Relaxed structures: K2SrSnCl6

In K2SrSnCl6, one K atom in 6 (site 2 of 2) was replaced by Na or Ba. All runs used one cell of 30 atoms, in which the atoms and the lattice relaxed.

K2SrSnCl6 (R3), relaxed in PBEsol (GPAW):
{"group": "R3", "cell": {"a": 7.576, "c": 19.094}, "sites": [["Cl", "9b", 0.0211, 0.3985, 0.5474], ["Cl", "9b", 0.0255, 0.6219, 0.0454], ["K", "3a", 0, 0, 0.0003], ["K", "3a", 0, 0, 0.5009], ["Sn", "3a", 0, 0, 0.286], ["Sr", "3a", 0, 0, 0.7849]]}

Na substituting for K (site 2 of 2) in K2SrSnCl6 (R3), 1 in 6, relaxed in PBEsol (GPAW):
30
Lattice="-7.5145 0 0 -3.7572 -6.5077 0 0 0 18.9948" pbc="T T T"
Cl -2.405 -3.898 0.821
Cl -5.931 -2.475 0.821
Cl -2.936 -0.134 0.821
Sr -7.514 -4.338 2.286
K -3.757 -2.169 3.129
Cl -8.841 -6.108 4.121
Cl -5.319 -4.602 4.121
Cl -8.384 -2.305 4.121
Sn 0 0 5.52
K -7.514 -4.338 6.391
Cl -2.914 -4.542 7.333
Cl -6.234 -1.714 7.333
Cl -2.124 -0.252 7.333
Sr -3.757 -2.169 8.72
Na 0 0 9.358
Cl -4.88 -4.157 10.476
Cl -1.475 -2.148 10.476
Cl -4.917 -0.203 10.476
Sn -7.514 -4.338 11.678
K -3.757 -2.169 12.698
Cl -6.269 -6.016 13.492
Cl -9.59 -4.578 13.492
Cl -6.684 -2.421 13.492
Sr 0 0 14.742
K -7.514 -4.338 15.879
Cl -4.538 -4.457 16.613
Cl -1.386 -1.702 16.613
Cl -5.348 -0.349 16.613
Sn -3.757 -2.169 18.038
K 0 0 18.902

Na substituting for K (site 2 of 2) in K2SrSnCl6 (R3), 1 in 6, relaxed in r2SCAN (VASP):
30
Lattice="-7.5984 0 0 -3.7992 -6.5804 0 0 0 19.0807" pbc="T T T"
Cl -2.412 -3.947 0.797
Cl -6.011 -2.518 0.797
Cl -2.974 -0.116 0.797
Sr -7.598 -4.387 2.306
K -3.799 -2.193 3.125
Cl -8.929 -6.188 4.145
Cl -5.373 -4.639 4.145
Cl -8.493 -2.334 4.145
Sn 0 0 5.562
K -7.598 -4.387 6.433
Cl -2.947 -4.593 7.376
Cl -6.304 -1.732 7.376
Cl -2.147 -0.255 7.376
Sr -3.799 -2.193 8.792
Na 0 0 9.399
Cl -4.877 -4.232 10.559
Cl -1.495 -2.107 10.559
Cl -5.026 -0.241 10.559
Sn -7.598 -4.387 11.736
K -3.799 -2.193 12.795
Cl -6.359 -6.066 13.55
Cl -9.672 -4.621 13.55
Cl -6.764 -2.474 13.55
Sr 0 0 14.761
K -7.598 -4.387 15.998
Cl -4.566 -4.497 16.648
Cl -1.421 -1.706 16.648
Cl -5.41 -0.377 16.648
Sn -3.799 -2.193 18.099
K 0 0 18.972

Ba substituting for K (site 2 of 2) in K2SrSnCl6 (R3), 1 in 6, spin-polarized, relaxed in PBEsol (GPAW):
30
Lattice="-7.7179 0 0 -3.859 -6.6839 0 0 0 18.6449" pbc="T T T"
Cl -2.423 -3.977 0.635
Cl -6.091 -2.597 0.635
Cl -3.062 -0.11 0.635
Sr -7.718 -4.456 2.112
K -3.859 -2.228 2.93
Cl -8.835 -6.306 3.979
Cl -5.557 -4.498 3.979
Cl -8.762 -2.563 3.979
Sn 0 0 4.129
K -7.718 -4.456 6.265
Cl -2.814 -4.426 7.357
Cl -6.285 -2.034 7.357
Cl -2.478 -0.224 7.357
Sr -3.859 -2.228 8.741
Ba 0 0 8.991
Cl -4.924 -4.235 10.596
Cl -1.588 -2.147 10.596
Cl -5.065 -0.302 10.596
Sn -7.718 -4.456 11.636
K -3.859 -2.228 12.85
Cl -6.487 -6.133 13.37
Cl -9.786 -4.684 13.37
Cl -6.881 -2.551 13.37
Sr 0 0 14.431
K -7.718 -4.456 15.839
Cl -4.627 -4.583 16.238
Cl -1.435 -1.716 16.238
Cl -5.515 -0.385 16.238
Sn -3.859 -2.228 17.6
K 0 0 18.594
